Relaxed structures: LaYAg2

In LaYAg2, every Ag atom was replaced by Cu, Pd or Cd. Each began in the structure of LaYAg2, and the atoms and the lattice relaxed within its symmetry.

LaYAg2 (Fm-3m), relaxed in r2SCAN+SOC:
{"group": "Fm-3m", "cell": {"a": 7.455}, "sites": [["Ag", "8c", 0.25, 0.25, 0.25], ["La", "4a", 0, 0, 0], ["Y", "4b", 0, 0, 0.5]]}

LaYCu2 (Fm-3m), relaxed in r2SCAN+SOC:
{"group": "Fm-3m", "cell": {"a": 7.125}, "sites": [["Cu", "8c", 0.25, 0.25, 0.25], ["La", "4a", 0, 0, 0], ["Y", "4b", 0, 0, 0.5]]}

LaYPd2 (Fm-3m), relaxed in PBEsol:
{"group": "Fm-3m", "cell": {"a": 7.092}, "sites": [["La", "4a", 0, 0, 0], ["Pd", "8c", 0.25, 0.25, 0.25], ["Y", "4b", 0, 0, 0.5]]}

LaYPd2 (Fm-3m), relaxed in r2SCAN+SOC:
{"group": "Fm-3m", "cell": {"a": 7.181}, "sites": [["La", "4a", 0, 0, 0], ["Pd", "8c", 0.25, 0.25, 0.25], ["Y", "4b", 0, 0, 0.5]]}

LaYCd2 (Fm-3m), relaxed in PBEsol:
{"group": "Fm-3m", "cell": {"a": 7.571}, "sites": [["Cd", "8c", 0.25, 0.25, 0.25], ["La", "4a", 0, 0, 0], ["Y", "4b", 0, 0, 0.5]]}

LaYCd2 (Fm-3m), relaxed in r2SCAN+SOC:
{"group": "Fm-3m", "cell": {"a": 7.687}, "sites": [["Cd", "8c", 0.25, 0.25, 0.25], ["La", "4a", 0, 0, 0], ["Y", "4b", 0, 0, 0.5]]}

LaYPd2 (Fm-3m), held on the lattice of LaYAg2, relaxed in r2SCAN:
{"group": "Fm-3m", "cell": {"a": 7.459}, "sites": [["La", "4a", 0, 0, 0], ["Pd", "8c", 0.25, 0.25, 0.25], ["Y", "4b", 0, 0, 0.5]]}

LaYPd2 (Fm-3m), held on the lattice of LaYAg2, relaxed in PBEsol:
{"group": "Fm-3m", "cell": {"a": 7.353}, "sites": [["La", "4a", 0, 0, 0], ["Pd", "8c", 0.25, 0.25, 0.25], ["Y", "4b", 0, 0, 0.5]]}

LaYPd2 (Fm-3m), held on the lattice of LaYAg2, relaxed in r2SCAN+SOC:
{"group": "Fm-3m", "cell": {"a": 7.455}, "sites": [["La", "4a", 0, 0, 0], ["Pd", "8c", 0.25, 0.25, 0.25], ["Y", "4b", 0, 0, 0.5]]}
